Relaxed structures: BiSbS3

Sheets with different numbers of (001) layers were taken from layered BiSbS3, stacked as in the bulk. Indices refer to the conventional cell of the ordered crystal (C2/m). Each sheet stands free in vacuum, and its atoms and in-plane lattice relaxed.

A sheet of BiSbS3 (C2/m), 1 layer, relaxed in PBE+D3(BJ) (VASP):
10
Lattice="7.3255 -0.0021 0 -1.0033 3.7026 0 0 0 19.4341" pbc="T T F"
S 6.163 1.67 6.347
S 2.513 0.681 6.574
Bi 0.275 0.074 7.817
Sb 3.176 2.848 7.945
S 1.451 2.38 9.67
S 4.871 1.32 9.764
Sb 3.147 0.853 11.489
Bi 6.047 3.626 11.617
S 3.809 3.019 12.86
S 0.159 2.03 13.087

A sheet of BiSbS3 (C2/m), 2 layers, relaxed in PBE+D3(BJ) (VASP):
20
Lattice="7.3468 -0.0004 0 -1.0054 3.7102 0 0 0 28.3191" pbc="T T F"
S 6.186 1.676 6.322
S 2.513 0.681 6.569
Bi 0.264 0.071 7.791
Sb 3.17 2.85 7.94
S 1.446 2.383 9.662
S 4.841 1.312 9.761
Sb 3.095 0.839 11.492
Bi 5.982 3.612 11.542
S 0.21 2.048 12.922
S 3.776 3.015 12.861
S 5.408 1.465 15.397
S 1.842 0.499 15.459
Sb 2.523 2.675 16.827
Bi 5.978 3.611 16.777
S 0.777 2.202 18.558
S 4.172 1.13 18.657
Sb 2.448 0.663 20.379
Bi 5.354 3.442 20.528
S 3.105 2.833 21.75
S 6.779 1.837 21.997
